Relaxed structures from a DFT study of La on Y's site in Y3Al5O12 (Ia-3d)

They can include metastable forms and reference structures, such as a clean host or a free molecule. Learned potentials proposed many of the starting structures, and made any amorphous part.

A periodic cell (Al20LaO48Y11, charge +1, net moment 1 μB), relaxed in HSE06:
80
Lattice="6.0052 6.0052 -6.0052 6.0052 6.0052 6.0052 6.0052 -6.0052 -6.0052" pbc="T T T"
O 11.572 0.615 -10.235
Al 10.41 0.006 -9.08
O 13.235 2.467 -8.669
O 9.343 1.214 -8.412
Al 12.01 3.011 -7.516
O 8.402 3.363 -7.223
O 7.806 -0.355 -6.604
O 6.606 -4.217 -6.361
O 11.432 1.756 -6.402
O 12.614 4.205 -6.37
Al 9.019 -1.451 -5.974
Al 6.011 0.002 -6.01
Y 8.996 1.515 -6.004
Al 9.023 4.496 -6.026
Y 14.995 4.497 -6.035
Al 12.014 5.987 -6.003
O 6.61 1.785 -5.647
O 7.807 5.65 -5.46
O 10.23 -0.339 -5.355
O 13.795 6.375 -5.413
O 8.44 -2.652 -4.838
O 14.403 2.622 -4.807
O 9.626 3.37 -4.803
Y 5.992 -2.978 -4.515
Al 6.006 2.988 -4.511
Y 12.021 2.999 -4.504
O 6.378 -0.609 -4.22
O 12.391 0.62 -4.176
O 11.66 5.387 -4.22
O 15.331 4.785 -3.671
O 8.653 1.21 -3.609
O 9.434 7.224 -3.634
O 4.799 2.398 -3.362
O 7.236 3.549 -3.369
O 13.216 8.412 -3.379
Al 15.017 3.01 -3.067
Y 4.517 -0.009 -3.01
Al 7.521 -0.007 -3.018
Y 10.517 0.013 -2.977
Al 9.042 2.982 -3.006
La 7.508 6.005 -2.998
Al 10.545 5.993 -3.003
Y 13.491 6.014 -3.009
O 4.785 -2.402 -2.639
O 10.817 2.386 -2.64
O 13.244 3.596 -2.624
O 8.658 -1.21 -2.412
O 2.664 1.25 -2.363
O 9.449 4.761 -2.377
O 6.386 0.582 -1.796
O 5.411 5.262 -1.758
O 11.659 6.612 -1.791
Y 6.101 2.875 -1.502
Al 12.018 3.002 -1.499
Y 12.016 9.008 -1.506
O 3.711 3.525 -1.266
O 8.424 2.628 -1.212
O 9.6 8.621 -1.224
O 4.226 -0.37 -0.614
O 10.214 0.357 -0.611
O 7.761 6.344 -0.553
O 11.418 4.216 -0.364
Al 11.997 -0.003 -0.024
Y 3.006 1.48 -0.01
Al 9.015 1.494 0.007
Y 9.026 4.491 0.015
Al 9.005 7.493 -0.003
Al 6.003 6.001 0.111
O 6.591 4.202 0.345
O 5.386 1.778 0.355
O 11.416 10.219 0.371
O 10.219 6.364 0.598
O 9.607 2.643 1.214
Al 5.993 2.996 1.494
O 8.646 4.815 2.409
O 4.798 3.615 2.635
Al 3.026 3.023 2.991
Al 8.996 3.01 3.001
Al 7.524 6.026 3.036
O 6.377 5.403 4.219

A periodic cell (Al20LaO48Y11, charge +2), relaxed in HSE06:
80
Lattice="6.0052 6.0052 -6.0052 6.0052 6.0052 6.0052 6.0052 -6.0052 -6.0052" pbc="T T T"
O 11.58 0.582 -10.255
Al 9.018 -2.973 -9.011
Al 10.479 -0.033 -9.006
O 13.221 2.531 -8.652
O 9.375 1.206 -8.415
Al 11.981 3.031 -7.5
O 8.441 3.327 -7.208
O 7.802 -0.36 -6.615
O 11.449 1.753 -6.407
O 12.575 4.223 -6.358
O 6.676 -4.305 -6.303
Y 14.934 4.515 -6.06
Al 9.007 -1.484 -5.998
Y 9.013 1.459 -6.025
Al 9.145 4.35 -5.988
Al 12.001 6.005 -5.978
O 6.573 1.803 -5.683
O 10.211 -0.358 -5.365
O 13.769 6.4 -5.426
O 7.7 4.976 -5.032
O 8.405 -2.622 -4.804
O 14.449 2.653 -4.787
O 9.781 3.266 -4.779
Al 5.869 3.023 -4.66
Y 5.992 -2.964 -4.497
Y 12.091 2.951 -4.494
O 6.38 -0.582 -4.217
O 12.375 0.594 -4.178
O 11.672 5.395 -4.223
O 7.313 3.98 -4.037
O 9.442 7.251 -3.699
O 8.611 1.29 -3.575
O 15.352 4.787 -3.616
O 13.217 8.401 -3.365
O 4.895 2.48 -3.343
Al 9.027 -2.94 -3.028
Y 4.503 -0.019 -3.025
Al 7.492 0.038 -2.994
Y 10.51 0 -3.004
Al 9.234 2.976 -2.983
Al 10.54 6.009 -3.038
Y 13.511 6.005 -3.005
Al 15.006 8.996 -3.01
La 7.511 6.182 -2.824
O 4.774 -2.38 -2.641
O 10.886 2.339 -2.58
O 13.255 3.585 -2.609
O 8.644 -1.172 -2.411
O 2.686 1.233 -2.413
O 9.441 4.759 -2.423
O 6.323 0.591 -1.773
O 5.573 5.313 -1.76
O 11.644 6.601 -1.8
Al 12.091 2.961 -1.457
Y 12.005 8.99 -1.545
Y 5.964 2.973 -1.424
O 8.339 2.707 -1.304
O 9.57 8.608 -1.252
O 3.62 3.369 -1.193
O 10.134 0.425 -0.665
O 4.114 -0.338 -0.526
O 7.797 6.365 -0.473
O 11.443 4.181 -0.355
Al 11.786 0.021 -0.029
Al 8.928 1.548 -0.044
Y 3.046 1.581 -0.033
Y 9.022 4.517 0.034
Al 12.018 6.001 -0.014
Al 9.038 7.516 0.026
Al 5.986 5.982 0.06
O 11.238 10.237 0.262
O 5.389 1.812 0.363
O 6.61 4.207 0.378
O 10.241 6.37 0.62
O 9.576 2.65 1.175
Al 6.007 3.013 1.516
O 8.634 4.793 2.417
O 4.803 3.645 2.642
Al 7.522 6.016 3.037
O 6.404 5.435 4.29

A periodic cell (Al20LaO48Y11, charge -2), relaxed in HSE06:
80
Lattice="6.0052 6.0052 -6.0052 6.0052 6.0052 6.0052 6.0052 -6.0052 -6.0052" pbc="T T T"
O 11.498 0.593 -10.271
Al 10.455 -0.007 -9.002
O 13.249 2.496 -8.577
O 9.34 1.215 -8.404
Al 12 3.027 -7.484
O 8.405 3.343 -7.226
O 7.81 -0.371 -6.605
O 6.586 -4.243 -6.413
O 11.391 1.8 -6.362
O 12.612 4.221 -6.344
Al 9.022 -1.501 -6
Al 6.007 -0.031 -5.993
Al 11.996 -0.003 -5.978
Y 9.003 1.494 -6.003
Al 9.019 4.482 -6.031
Y 15.008 4.498 -5.996
O 6.608 1.767 -5.655
O 7.769 5.576 -5.501
O 10.213 -0.358 -5.366
O 13.814 6.36 -5.395
O 8.427 -2.596 -4.764
O 14.412 2.647 -4.772
O 9.627 3.36 -4.805
Y 6.04 -3.063 -4.492
Al 5.995 2.963 -4.516
Y 12.015 3 -4.497
O 6.387 -0.59 -4.208
O 12.361 0.617 -4.192
O 11.675 5.402 -4.218
O 8.659 1.187 -3.622
O 15.347 4.775 -3.595
O 9.517 7.268 -3.6
O 4.784 2.397 -3.374
O 7.244 3.492 -3.423
O 13.207 8.396 -3.358
Y 4.508 -0.01 -2.998
Al 7.517 -0.008 -2.997
Y 10.509 -0.009 -2.996
Al 3.002 2.986 -2.974
Al 9.022 2.974 -3.003
La 7.511 5.995 -2.997
Al 10.558 5.997 -2.997
Y 13.513 5.997 -2.997
O 4.781 -2.412 -2.617
O 10.805 2.362 -2.648
O 13.209 3.598 -2.635
O 8.659 -1.203 -2.372
O 2.628 1.201 -2.412
O 9.518 4.727 -2.394
O 6.385 0.574 -1.787
O 11.675 6.594 -1.776
O 5.492 5.398 -1.728
Al 11.996 2.996 -1.505
Y 6.048 3.052 -1.497
Y 12.014 8.997 -1.494
O 8.428 2.577 -1.231
O 3.569 3.359 -1.2
O 9.626 8.635 -1.189
O 4.225 -0.38 -0.591
O 10.214 0.343 -0.626
O 7.769 6.422 -0.492
O 11.443 4.2 -0.361
Y 8.965 4.496 -0.053
Al 6.007 0.015 -0.002
Al 11.996 -0.012 -0.014
Al 9.021 1.484 0.007
Al 9.02 7.513 0.038
Y 2.962 1.492 0.064
O 5.436 1.789 0.371
O 6.585 4.23 0.422
O 11.391 10.196 0.37
O 10.231 6.371 0.604
O 9.573 2.627 1.213
Al 5.991 2.994 1.515
O 8.631 4.789 2.424
O 4.8 3.626 2.66
Al 3.016 3.016 3.014
Al 9.004 3.003 2.986
Al 7.498 5.998 3.009
O 6.356 5.374 4.205

A periodic cell (Al20LaO48Y11, charge +1, net moment 1 μB), relaxed in HSE06:
80
Lattice="6.0052 6.0052 -6.0052 6.0052 6.0052 6.0052 6.0052 -6.0052 -6.0052" pbc="T T T"
O 11.572 0.621 -10.227
Al 10.456 -0.026 -8.956
Al 9.014 2.997 -8.995
O 13.23 2.451 -8.656
O 9.362 1.211 -8.387
Al 12.01 3.016 -7.504
O 8.409 3.364 -7.223
O 7.8 -0.369 -6.612
O 6.592 -4.202 -6.353
O 11.415 1.791 -6.378
O 12.622 4.217 -6.367
Al 9.015 -1.499 -6.01
Al 6.011 0.014 -6.012
Al 12.001 -0.001 -5.979
Y 9.004 1.502 -6.002
Al 9.019 4.502 -6.025
Y 15.012 4.5 -6.006
O 6.614 1.786 -5.644
O 7.788 5.651 -5.475
O 10.219 -0.362 -5.391
O 13.815 6.371 -5.408
O 8.414 -2.632 -4.797
O 14.412 2.641 -4.791
O 9.6 3.377 -4.789
Y 6.035 -2.918 -4.511
Al 6.004 2.983 -4.505
Y 12.02 3.003 -4.507
O 6.377 -0.605 -4.217
O 12.374 0.611 -4.213
O 11.668 5.399 -4.22
O 8.656 1.188 -3.612
O 15.365 4.787 -3.608
O 9.439 7.247 -3.634
O 4.791 2.397 -3.367
O 7.235 3.533 -3.358
O 13.23 8.402 -3.373
Al 9.03 -2.977 -3.005
Y 4.509 0.009 -2.995
Al 7.514 -0.008 -3
Y 10.514 -0.023 -3.027
Al 9.009 2.934 -3.012
La 7.513 5.987 -3.015
Y 13.515 6.002 -3.006
Al 10.569 6.052 -3.026
O 4.798 -2.392 -2.641
O 10.793 2.408 -2.64
O 13.22 3.6 -2.636
O 8.656 -1.209 -2.392
O 2.637 1.206 -2.396
O 9.448 4.79 -2.384
O 6.381 0.606 -1.796
O 5.586 5.377 -1.761
O 11.666 6.627 -1.792
Y 6.002 2.977 -1.492
Al 12.007 3.005 -1.503
Y 12.024 9.01 -1.502
O 8.432 2.653 -1.2
O 3.607 3.367 -1.217
O 9.615 8.635 -1.212
O 4.227 -0.364 -0.605
O 10.238 0.362 -0.593
O 7.799 6.358 -0.551
O 11.391 4.234 -0.387
Al 6.02 -0.002 -0.005
Y 3.018 1.512 -0.026
Al 9.021 1.499 0.001
Al 9.02 7.509 0.014
Y 8.994 4.499 0.075
O 5.412 1.786 0.364
O 6.611 4.211 0.368
O 11.429 10.226 0.374
O 10.227 6.368 0.61
O 9.642 2.611 1.232
Al 6.009 2.999 1.502
O 8.649 4.79 2.393
O 4.806 3.617 2.64
Al 7.511 6.007 2.991
Al 9.002 9.002 3.001
O 6.369 5.395 4.188
Al 6.018 5.995 5.93

A periodic cell (Al20LaO48Y11, charge +2), relaxed in DD-RSH-CAM:
80
Lattice="6.0052 6.0052 -6.0052 6.0052 6.0052 6.0052 6.0052 -6.0052 -6.0052" pbc="T T T"
O 11.574 0.565 -10.26
Al 9.018 -2.972 -9.013
Al 10.475 -0.035 -9.01
O 13.219 2.534 -8.657
O 9.374 1.203 -8.43
Al 11.986 3.03 -7.503
O 8.462 3.321 -7.2
O 7.804 -0.359 -6.598
O 11.466 1.756 -6.408
O 12.562 4.219 -6.357
O 6.66 -4.298 -6.3
Y 14.931 4.515 -6.064
Al 9.008 -1.483 -5.997
Y 9.016 1.456 -6.027
Al 9.145 4.337 -5.971
Al 12.001 6.003 -5.977
O 6.552 1.81 -5.69
O 10.212 -0.359 -5.376
O 13.768 6.4 -5.443
O 7.708 4.96 -5.032
O 8.421 -2.622 -4.804
O 14.463 2.653 -4.792
O 9.777 3.249 -4.773
Al 5.868 3.04 -4.674
Y 5.993 -2.96 -4.496
Y 12.093 2.947 -4.497
O 6.378 -0.565 -4.214
O 12.375 0.582 -4.177
O 11.679 5.41 -4.223
O 7.304 3.982 -4.052
O 9.445 7.249 -3.682
O 8.616 1.285 -3.555
O 15.345 4.787 -3.601
O 4.902 2.507 -3.352
O 13.215 8.418 -3.364
Al 9.026 -2.94 -3.026
Y 4.505 -0.018 -3.023
Al 7.491 0.039 -2.99
Y 10.509 0 -3.004
Al 9.25 2.967 -2.974
Al 10.544 6.006 -3.04
Y 13.513 6.008 -3.003
Al 15.008 8.997 -3.005
La 7.508 6.176 -2.833
O 4.779 -2.392 -2.643
O 10.897 2.348 -2.581
O 13.256 3.568 -2.611
O 8.643 -1.172 -2.423
O 2.689 1.233 -2.423
O 9.446 4.755 -2.44
O 6.32 0.582 -1.772
O 5.568 5.329 -1.761
O 11.646 6.585 -1.803
Y 12.003 8.988 -1.55
Al 12.092 2.963 -1.456
Y 5.958 2.98 -1.426
O 8.354 2.711 -1.297
O 3.609 3.364 -1.187
O 9.553 8.608 -1.249
O 10.123 0.425 -0.657
O 4.107 -0.347 -0.498
O 7.799 6.359 -0.471
O 11.461 4.182 -0.351
Al 11.77 0.03 -0.038
Al 8.928 1.549 -0.042
Y 3.051 1.579 -0.026
Y 9.02 4.515 0.04
Al 12.017 6.006 -0.014
Al 9.033 7.513 0.025
Al 5.988 5.984 0.06
O 11.241 10.242 0.243
O 5.4 1.819 0.359
O 6.592 4.206 0.378
O 10.236 6.367 0.608
O 9.557 2.654 1.177
Al 6.005 3.013 1.518
O 8.636 4.796 2.435
O 4.802 3.635 2.642
Al 7.523 6.02 3.039
O 6.397 5.456 4.284

A periodic cell (Al20LaO48Y11, charge +1, net moment 1 μB), relaxed in DD-RSH-CAM:
80
Lattice="6.0052 6.0052 -6.0052 6.0052 6.0052 6.0052 6.0052 -6.0052 -6.0052" pbc="T T T"
O 11.444 0.619 -10.24
Al 9.018 3.005 -9.003
Al 10.384 -0.061 -8.872
O 13.224 2.453 -8.666
O 9.336 1.214 -8.381
Al 12.012 3.013 -7.507
O 8.421 3.374 -7.222
O 7.806 -0.364 -6.596
O 11.43 1.791 -6.379
O 12.609 4.214 -6.369
O 6.569 -4.212 -6.333
Al 9.016 -1.495 -6.008
Y 8.994 1.511 -5.99
Al 9.011 4.508 -6.02
Y 15.006 4.496 -6.01
Al 12.021 6.002 -6.006
O 6.602 1.792 -5.65
O 7.771 5.661 -5.475
O 10.219 -0.354 -5.41
O 13.817 6.365 -5.423
O 8.43 -2.627 -4.795
O 14.427 2.64 -4.793
O 9.588 3.382 -4.792
Y 6.063 -2.854 -4.509
Al 6.008 2.987 -4.507
Y 12.017 3.001 -4.505
O 6.384 -0.577 -4.213
O 12.377 0.596 -4.22
O 11.668 5.409 -4.219
O 8.659 1.2 -3.595
O 15.337 4.78 -3.578
O 9.458 7.245 -3.62
O 4.793 2.415 -3.366
O 7.23 3.528 -3.357
O 13.231 8.424 -3.377
Y 4.51 0.014 -2.996
Al 7.519 0.007 -2.993
Y 10.511 -0.015 -3.047
Al 9.032 2.967 -2.995
La 7.549 5.98 -2.984
Al 10.558 6.014 -3.009
Y 13.488 6.009 -3.014
O 4.807 -2.398 -2.644
O 10.806 2.388 -2.642
O 13.21 3.573 -2.633
O 8.657 -1.202 -2.405
O 2.639 1.2 -2.413
O 9.447 4.786 -2.392
O 6.375 0.592 -1.793
O 5.584 5.393 -1.772
O 11.67 6.613 -1.797
Y 6.014 2.963 -1.494
Al 12.001 2.992 -1.498
Y 12.02 8.994 -1.512
O 8.446 2.64 -1.195
O 3.592 3.366 -1.211
O 9.6 8.637 -1.208
O 4.215 -0.356 -0.586
O 10.246 0.351 -0.561
O 7.81 6.354 -0.534
O 11.434 4.231 -0.374
Y 3.028 1.518 -0.015
Al 9.025 1.493 0.004
Y 9.028 4.494 0.035
Al 6.006 6.006 0.03
Al 12.02 6.024 -0.014
Al 9.025 7.506 0.018
O 5.428 1.789 0.36
O 6.595 4.21 0.354
O 11.459 10.231 0.365
O 10.237 6.369 0.595
O 9.65 2.599 1.229
Al 6.011 3.004 1.496
O 8.663 4.791 2.392
O 4.808 3.607 2.636
Al 3.032 3.024 3.002
Al 7.522 6.003 2.966
Al 8.993 8.993 3.005
O 6.375 5.404 4.157
Al 6.034 5.977 5.858

A periodic cell (Al20LaO48Y11), relaxed in DD-RSH-CAM:
80
Lattice="6.0052 6.0052 -6.0052 6.0052 6.0052 6.0052 6.0052 -6.0052 -6.0052" pbc="T T T"
O 11.559 0.61 -10.252
Al 10.467 -0.001 -9.011
O 13.227 2.482 -8.656
O 9.349 1.214 -8.419
Al 12.008 3.022 -7.508
O 8.419 3.36 -7.223
O 7.806 -0.366 -6.596
O 6.588 -4.209 -6.369
O 11.426 1.798 -6.377
O 12.604 4.217 -6.366
Al 9.014 -1.501 -6.008
Al 6.014 -0.003 -6.008
Al 11.994 -0.006 -5.983
Y 9 1.5 -6.006
Al 9.014 4.503 -6.029
Y 15.011 4.502 -6.01
O 6.597 1.787 -5.65
O 7.793 5.648 -5.487
O 10.21 -0.358 -5.401
O 13.812 6.369 -5.422
O 8.429 -2.642 -4.802
O 14.422 2.644 -4.792
O 9.596 3.371 -4.806
Y 5.999 -2.988 -4.517
Al 6.002 2.981 -4.506
Y 12.018 3.002 -4.502
O 6.371 -0.589 -4.213
O 12.367 0.594 -4.207
O 11.672 5.412 -4.221
O 8.656 1.198 -3.598
O 15.353 4.79 -3.597
O 9.464 7.247 -3.616
O 4.789 2.407 -3.366
O 7.223 3.522 -3.361
O 13.215 8.419 -3.371
Al 9.027 -2.979 -3.011
Y 4.504 -0.002 -3.008
Al 7.51 0 -3.007
Y 10.514 -0.002 -3.004
Al 9.028 2.977 -3.001
Al 15.007 3.001 -3.003
La 7.513 6.002 -3.005
Al 10.555 6.004 -3.006
Y 13.509 6.004 -3.005
O 4.79 -2.411 -2.645
O 10.811 2.393 -2.647
O 13.215 3.589 -2.638
O 8.654 -1.201 -2.413
O 2.64 1.206 -2.417
O 9.465 4.761 -2.395
O 6.37 0.587 -1.799
O 5.552 5.396 -1.763
O 11.671 6.597 -1.79
Y 6.001 2.988 -1.499
Al 12.006 3.002 -1.504
Y 12.017 9.009 -1.507
O 8.43 2.64 -1.209
O 3.585 3.358 -1.212
O 9.595 8.636 -1.207
O 4.222 -0.363 -0.598
O 10.21 0.357 -0.61
O 7.792 6.363 -0.524
O 11.429 4.212 -0.359
Al 6.014 0.002 -0.003
Al 11.994 0.004 -0.027
Y 3.01 1.505 -0.017
Al 9.015 1.501 -0.003
Y 9.015 4.499 0.011
Al 9.014 7.507 0.018
O 5.425 1.793 0.352
O 6.587 4.207 0.358
O 11.428 10.211 0.368
O 10.226 6.367 0.591
O 9.591 2.647 1.207
Al 6.002 3.002 1.499
O 8.645 4.798 2.411
O 4.804 3.61 2.64
Al 9.001 3.003 2.997
Al 7.505 6.004 2.999
O 6.362 5.411 4.201

A periodic cell (Al20LaO48Y11, charge -1, net moment 1 μB), relaxed in DD-RSH-CAM:
80
Lattice="6.0052 6.0052 -6.0052 6.0052 6.0052 6.0052 6.0052 -6.0052 -6.0052" pbc="T T T"
O 11.554 0.605 -10.251
Al 10.463 0.015 -9.011
O 13.225 2.492 -8.647
O 9.339 1.229 -8.429
Al 12.005 3.022 -7.507
O 8.413 3.358 -7.22
O 7.811 -0.363 -6.6
O 6.587 -4.215 -6.371
O 11.404 1.807 -6.374
O 12.608 4.213 -6.364
Al 9.012 -1.501 -6.005
Al 11.985 0.005 -5.973
Y 9.006 1.501 -6.007
Al 9.017 4.5 -6.029
Y 15.012 4.503 -6.009
O 6.589 1.774 -5.666
O 7.796 5.639 -5.499
O 10.202 -0.358 -5.381
O 13.822 6.366 -5.42
O 8.429 -2.64 -4.796
O 14.434 2.659 -4.78
O 9.617 3.368 -4.814
Y 5.984 -2.999 -4.51
Al 5.997 2.964 -4.52
Y 12.016 3.001 -4.509
O 6.376 -0.587 -4.218
O 12.361 0.611 -4.195
O 11.681 5.423 -4.235
O 8.66 1.188 -3.618
O 15.356 4.797 -3.594
O 9.467 7.245 -3.612
O 4.791 2.417 -3.37
O 7.251 3.488 -3.431
O 13.204 8.419 -3.367
Al 9.015 -2.991 -3.005
Y 4.506 0.009 -3.018
Al 7.515 -0.005 -3.008
Y 10.51 -0.003 -3.002
Al 3.006 3.007 -2.99
Al 9.037 2.966 -3.011
Al 10.558 6.004 -3.021
Y 13.513 6.007 -3.008
La 7.508 5.949 -2.949
O 4.785 -2.412 -2.64
O 10.82 2.376 -2.649
O 13.209 3.594 -2.644
O 8.656 -1.204 -2.408
O 2.636 1.211 -2.419
O 9.521 4.733 -2.419
O 6.379 0.563 -1.803
O 11.67 6.592 -1.799
O 5.494 5.418 -1.735
Al 12.009 2.999 -1.505
Y 6.082 3.069 -1.501
Y 12.013 9.007 -1.505
O 8.451 2.575 -1.237
O 3.561 3.362 -1.209
O 9.596 8.639 -1.2
O 4.226 -0.365 -0.595
O 10.223 0.346 -0.602
O 7.765 6.429 -0.49
O 11.454 4.207 -0.363
Y 8.935 4.5 -0.07
Al 6.022 0.013 -0.018
Al 12.005 -0.001 -0.015
Y 3.026 1.504 -0.007
Al 9.03 1.491 0.001
Al 12.01 5.989 -0.008
Al 9.019 7.519 0.034
O 5.438 1.797 0.351
O 6.566 4.236 0.424
O 11.425 10.203 0.365
O 10.224 6.369 0.582
O 9.578 2.648 1.201
Al 5.986 2.998 1.508
O 8.637 4.803 2.436
O 4.793 3.601 2.653
Al 8.994 3.017 2.985
Al 7.5 6.007 3.004
O 6.36 5.407 4.203

A periodic cell (Al20LaO48Y11, charge -2), relaxed in DD-RSH-CAM:
80
Lattice="6.0052 6.0052 -6.0052 6.0052 6.0052 6.0052 6.0052 -6.0052 -6.0052" pbc="T T T"
O 11.481 0.577 -10.276
Al 10.451 -0.007 -9.002
O 13.252 2.521 -8.567
O 9.331 1.211 -8.42
Al 11.999 3.028 -7.481
O 8.421 3.332 -7.221
O 7.818 -0.364 -6.591
O 6.571 -4.249 -6.419
O 11.4 1.807 -6.355
O 12.598 4.217 -6.335
Al 9.023 -1.5 -5.998
Al 6.01 -0.033 -5.992
Al 11.994 0.001 -5.975
Y 9.008 1.49 -6
Al 9.019 4.479 -6.035
Y 15.013 4.499 -5.999
O 6.593 1.773 -5.664
O 7.767 5.564 -5.523
O 10.209 -0.354 -5.374
O 13.823 6.354 -5.408
O 8.444 -2.591 -4.76
O 14.427 2.658 -4.776
O 9.618 3.355 -4.812
Y 6.055 -3.088 -4.491
Al 5.995 2.96 -4.516
Y 12.012 2.993 -4.494
O 6.385 -0.57 -4.207
O 12.357 0.606 -4.185
O 11.686 5.416 -4.217
O 8.665 1.182 -3.612
O 15.336 4.78 -3.578
O 9.533 7.269 -3.582
O 4.784 2.415 -3.372
O 7.251 3.469 -3.436
O 13.2 8.408 -3.354
Y 4.501 -0.008 -3
Al 7.519 -0.008 -2.998
Y 10.511 -0.007 -2.997
Al 2.998 2.988 -2.972
Al 9.025 2.972 -3.006
La 7.493 5.994 -2.991
Al 10.569 5.998 -2.998
Y 13.51 5.998 -2.996
Al 9.023 9.021 -2.986
O 10.81 2.372 -2.652
O 4.784 -2.43 -2.621
O 13.2 3.586 -2.64
O 8.664 -1.198 -2.382
O 2.626 1.203 -2.432
O 9.537 4.724 -2.413
O 6.384 0.552 -1.788
O 11.685 6.58 -1.778
O 5.472 5.412 -1.719
Al 11.996 2.995 -1.504
Y 6.065 3.078 -1.505
Y 12.013 9 -1.5
O 8.445 2.572 -1.235
O 3.544 3.355 -1.195
O 9.617 8.64 -1.181
O 4.225 -0.378 -0.575
O 10.211 0.337 -0.618
O 7.764 6.434 -0.468
O 11.466 4.198 -0.356
Y 8.949 4.504 -0.075
Al 6.011 0.018 -0.002
Al 9.024 1.484 0.005
Al 9.019 7.516 0.042
Y 2.946 1.486 0.084
O 5.459 1.793 0.366
O 6.568 4.234 0.43
O 11.401 10.187 0.362
O 10.231 6.371 0.587
O 9.551 2.633 1.208
Al 5.988 2.994 1.517
O 8.63 4.786 2.446
O 4.802 3.617 2.664
Al 9.002 3.002 2.984
Al 7.499 5.997 3.009
O 6.352 5.384 4.198
Al 5.989 5.988 5.989

A periodic cell (Al20LaO48Y11, charge +1, net moment 1 μB), relaxed in DD-RSH-CAM:
80
Lattice="6.0052 6.0052 -6.0052 6.0052 6.0052 6.0052 6.0052 -6.0052 -6.0052" pbc="T T T"
O 11.589 0.613 -10.243
Al 10.377 0.055 -9.158
O 13.235 2.471 -8.658
O 9.33 1.221 -8.438
Al 12.011 3.013 -7.51
O 8.421 3.361 -7.219
O 7.813 -0.361 -6.591
O 6.589 -4.212 -6.365
O 11.454 1.768 -6.381
O 12.606 4.207 -6.367
Al 9.022 -1.496 -6.007
Al 6.013 0.001 -6.007
Y 8.991 1.505 -6.001
Al 9.024 4.506 -6.029
Y 14.993 4.49 -6.025
Al 12.017 5.985 -5.999
O 6.6 1.788 -5.643
O 7.809 5.655 -5.476
O 10.242 -0.354 -5.428
O 13.804 6.368 -5.422
O 8.444 -2.646 -4.811
O 14.419 2.627 -4.79
O 9.599 3.37 -4.804
Y 6.011 -2.968 -4.513
Al 6.004 2.989 -4.506
Y 12.018 3.018 -4.498
O 6.374 -0.594 -4.216
O 12.383 0.607 -4.151
O 11.669 5.396 -4.216
O 8.655 1.202 -3.601
O 15.331 4.785 -3.642
O 9.447 7.222 -3.614
O 4.801 2.398 -3.363
O 7.22 3.547 -3.353
O 13.211 8.435 -3.377
Al 9.032 -2.975 -3.011
Y 4.507 -0.019 -3.014
Al 7.517 -0.007 -3.016
Y 10.507 0.01 -2.966
Al 9.035 2.981 -3.005
La 7.551 6.021 -3.024
Al 10.561 5.995 -3
Y 13.486 5.999 -2.996
O 4.791 -2.42 -2.643
O 10.811 2.396 -2.641
O 13.227 3.585 -2.633
O 8.656 -1.202 -2.416
O 2.658 1.214 -2.391
O 9.458 4.765 -2.394
O 6.379 0.576 -1.8
O 5.43 5.352 -1.808
O 11.67 6.6 -1.788
Y 6.064 2.858 -1.503
Al 12.013 3.001 -1.5
Y 12.018 9.008 -1.503
O 8.428 2.627 -1.213
O 3.654 3.418 -1.234
O 9.586 8.625 -1.214
O 4.231 -0.364 -0.6
O 10.212 0.35 -0.598
O 7.766 6.347 -0.535
O 11.434 4.215 -0.362
Al 12.007 -0.001 -0.034
Y 3.018 1.511 -0.038
Al 9.011 1.493 -0.003
Y 9.031 4.487 0.003
Al 9.007 7.499 0.013
Al 6.035 6.034 0.162
O 6.555 4.215 0.327
O 5.423 1.775 0.365
O 11.432 10.217 0.372
O 10.216 6.359 0.583
O 9.592 2.639 1.205
Al 5.994 3.008 1.494
O 8.642 4.802 2.409
O 4.799 3.61 2.639
Al 8.993 3.013 2.997
Al 7.524 6.004 3.04
Al 9.013 9.003 2.989
O 6.369 5.409 4.219
